Relaxed structures: PdNi3Ge2Si2

In PdNi3Ge2Si2, every Ge atom was replaced by Ti, Sn or Pt. Each began in the structure of PdNi3Ge2Si2, and the atoms and the lattice relaxed within its symmetry.

PdNi3Ge2Si2 (Pm), relaxed in PBEsol (VASP):
{"group": "Pm", "cell": {"a": 5.329, "b": 3.401, "c": 5.823, "beta": 90.29}, "sites": [["Ge", "1a", 0.1932, 0, 0.5954], ["Ge", "1b", 0.8022, 0.5, 0.4275], ["Ni", "1a", 0.5024, 0, 0.3011], ["Ni", "1b", 0.4945, 0.5, 0.7022], ["Ni", "1b", 0.9902, 0.5, 0.8133], ["Pd", "1a", 0.0103, 0, 0.1775], ["Si", "1a", 0.6766, 0, 0.9114], ["Si", "1b", 0.3306, 0.5, 0.0717]]}

PdNi3Pt2Si2 (Pm), held on the lattice of PdNi3Ge2Si2, relaxed in PBEsol (VASP):
{"group": "Pm", "cell": {"a": 5.328, "b": 3.402, "c": 5.823, "beta": 90.29}, "sites": [["Ni", "1a", 0.5273, 0, 0.1426], ["Ni", "1b", 0.0097, 0.5, 0.8148], ["Ni", "1b", 0.4662, 0.5, 0.8602], ["Pd", "1a", 0.995, 0, 0.1496], ["Pt", "1a", 0.2676, 0, 0.5717], ["Pt", "1b", 0.7188, 0.5, 0.4448], ["Si", "1a", 0.732, 0, 0.7583], ["Si", "1b", 0.2834, 0.5, 0.258]]}
